Trigonal NaAsNBr from first principles

This crystal was built from NaAsNCl (R3m; itself made from NaBiS2 by substitution) by replacing Cl by Br.

We optimised the atoms and lattice with plane-wave r2SCAN in VASP, keeping the symmetry. For comparison we relaxed it with PBEsol (VASP) and the machine-learned potential PET-MAD-S 1.6.

Computing times, on virtual CPUs of a shared server
Method | k-points | One run
r2SCAN (VASP) | 12×12×12 | 4 min on 2 CPUs
PBEsol (VASP) | 12×12×12 | 1.9 min on 1 CPU
r2SCAN+D3(BJ) (VASP) | 12×12×12 | 9.7 min on 1 CPU
PET-MAD-S 1.6 | n/a | under 1 s on 1 CPU
One run is the wall time to compute the 4-atom cell from scratch, at fixed geometry with those k-points, plus any analysis of its bands, orbitals and charges, which differs between methods.

A machine-learned potential finds that this structure, once disturbed, distorts and gains at least 254 meV per atom. The formation energy's elemental references include the Br2 molecule.

Trigonal, R3m (No. 160, hexagonal axes), with a = 3.399 Å, c = 20.649 Å
N 3a (0, 0, 0.2629)
Na 3a (0, 0, 0.5137)
Br 3a (0, 0, 0.7506)
As 3a (0, 0, 0.9728)

At 0 K, PET-MAD-S 1.6 finds it unstable against strain.

Property | r2SCAN | PBEsol | PET-MAD-S 1.6
Band gap (eV) | 1.25 | 1.06 | n/a
Formation energy (eV/atom) | −0.240 | −0.244 | −0.222
Volume per atom (Å³) | 17.21 | 16.97 | 17.36
Harmonic-mean electron mass (m_e) | 0.523 | 0.515 | n/a
Harmonic-mean hole mass (m_e) | n/a | 0.60 | n/a

In r2SCAN the gap is indirect.